Relaxed structures: HfTi2C3

A uniaxial stress strained HfTi2C3 along [100]. Positive strain is tensile. Indices refer to the conventional cell of the ordered crystal (C2/m). On the cubic axes of the simpler crystal in which Ti and Hf aren't told apart, [100] is of the type <332>. The atoms and the rest of the lattice relaxed, so that the only stress is the imposed one.

HfTi2C3 (C2/m), -2% uniaxial strain along [100], relaxed in PBE (GPAW):
{"group": "C2/m", "cell": {"a": 10.22, "b": 3.169, "c": 8.905, "beta": 114.58}, "sites": [["C", "4i", 0.0081, 0, 0.756], ["C", "4i", 0.1608, 0.5, 0.5853], ["C", "4i", 0.1656, 0.5, 0.0771], ["Hf", "4i", 0.1647, 0.5, 0.3298], ["Ti", "2a", 0, 0, 0], ["Ti", "2c", 0, 0, 0.5], ["Ti", "4i", 0.1684, 0.5, 0.8378]]}

HfTi2C3 (C2/m), -1% uniaxial strain along [100], relaxed in PBE (GPAW):
{"group": "C2/m", "cell": {"a": 10.324, "b": 3.161, "c": 8.907, "beta": 114.88}, "sites": [["C", "4i", 0.0079, 0, 0.7559], ["C", "4i", 0.1609, 0.5, 0.5854], ["C", "4i", 0.1656, 0.5, 0.0771], ["Hf", "4i", 0.1648, 0.5, 0.3297], ["Ti", "2a", 0, 0, 0], ["Ti", "2c", 0, 0, 0.5], ["Ti", "4i", 0.1682, 0.5, 0.8375]]}

HfTi2C3 (C2/m), +1% uniaxial strain along [100], relaxed in PBE (GPAW):
{"group": "C2/m", "cell": {"a": 10.532, "b": 3.147, "c": 8.91, "beta": 115.44}, "sites": [["C", "4i", 0.0076, 0, 0.7556], ["C", "4i", 0.1611, 0.5, 0.5854], ["C", "4i", 0.1657, 0.5, 0.0771], ["Hf", "4i", 0.1648, 0.5, 0.3296], ["Ti", "2a", 0, 0, 0], ["Ti", "2c", 0, 0, 0.5], ["Ti", "4i", 0.1678, 0.5, 0.8369]]}

HfTi2C3 (C2/m), +2% uniaxial strain along [100], relaxed in PBE (GPAW):
{"group": "C2/m", "cell": {"a": 10.637, "b": 3.14, "c": 8.911, "beta": 115.7}, "sites": [["C", "4i", 0.0074, 0, 0.7555], ["C", "4i", 0.1612, 0.5, 0.5855], ["C", "4i", 0.1657, 0.5, 0.0771], ["Hf", "4i", 0.1648, 0.5, 0.3296], ["Ti", "2a", 0, 0, 0], ["Ti", "2c", 0, 0, 0.5], ["Ti", "4i", 0.1675, 0.5, 0.8366]]}

HfTi2C3 (C2/m), +2% uniaxial strain along [100], other dimensions held, relaxed in PBE (GPAW):
{"group": "C2/m", "cell": {"a": 10.637, "b": 3.154, "c": 8.941, "beta": 115.61}, "sites": [["C", "4i", 0.0072, 0, 0.7555], ["C", "4i", 0.1612, 0.5, 0.5854], ["C", "4i", 0.1658, 0.5, 0.0772], ["Hf", "4i", 0.1649, 0.5, 0.3296], ["Ti", "2a", 0, 0, 0], ["Ti", "2c", 0, 0, 0.5], ["Ti", "4i", 0.1675, 0.5, 0.8368]]}
